BaSr3S4 (P63/mmc)

This crystal was derived from BaO (P63/mmc) by replacing O by S, then replacing 75% of the Ba by Sr in an ordered pattern.

Method
The geometry is from HSE06 (VASP, 520 eV cutoff) under symmetry constraints. Values from r2SCAN (VASP) and the machine-learned potential MACE-MPA-0 follow a separate relaxation.

Computing times, on virtual CPUs of a shared Intel Xeon server
Method | k-points | One run
HSE06 (VASP) | 2×2×2 | 6.4 min on 12 CPUs
r2SCAN (VASP) | 3×3×3 | 6.9 min on 2 CPUs
LMBJ (VASP) | 3×3×3 | 12 min on 1 CPU
DSH (VASP) | 2×2×2 | 3.9 min on 12 CPUs
MACE-MPA-0 | n/a | under 1 s on 1 CPU
One run is the wall time to compute the 16-atom cell from scratch, at fixed geometry with those k-points, plus any analysis of its bands, orbitals and charges, which differs between methods. One run of DSH (VASP) leaves out the run for its permittivity. Semilocal runs correct the energies, forces and stresses of HSE06 (VASP) for a coarse k-mesh, and a single run's time leaves them out.

The formation energy's elemental references include the S8 molecule. The HSE06 k-mesh is coarse, which can put its gap about 0.05 eV off.

Structure
The crystal is hexagonal (P63/mmc). Its primitive cell in POSCAR format:
BaSr3S4
1.0
7.456 0 0
0 8.4529 0
0 4.2265 7.3204
S Sr Ba
8 6 2
Direct
0 0 0
0 0 0.5
0 0.5 0
0 0.5 0.5
0.5 0 0
0.5 0 0.5
0.5 0.5 0
0.5 0.5 0.5
0.25 0.1667 0.1666
0.25 0.1667 0.6667
0.25 0.6666 0.6667
0.75 0.3334 0.3333
0.75 0.8333 0.8334
0.75 0.8333 0.3333
0.25 0.6667 0.1667
0.75 0.3333 0.8333

Stability
At 0 K, MACE-MPA-0 finds no imaginary vibration at the zone centre. Its HSE06 energy of mixing from BaS and SrS in the P63/mmc structure is +21 meV/atom.

Properties
Property | HSE06 | r2SCAN | MACE-MPA-0
Band gap (eV) | 2.82 | 2.25 | n/a
Formation energy (eV/atom) | −2.183 | −2.331 | −2.012
Volume per atom (Å³) | 28.84 | 29.01 | 29.38
Bulk modulus (GPa) | n/a | n/a | 45
Harmonic-mean electron mass (m_e) | n/a | 0.582 | n/a

In HSE06 the gap is direct in this ordered cell; the valence edge is mainly S p; the conduction edge is mainly Sr d and Ba d.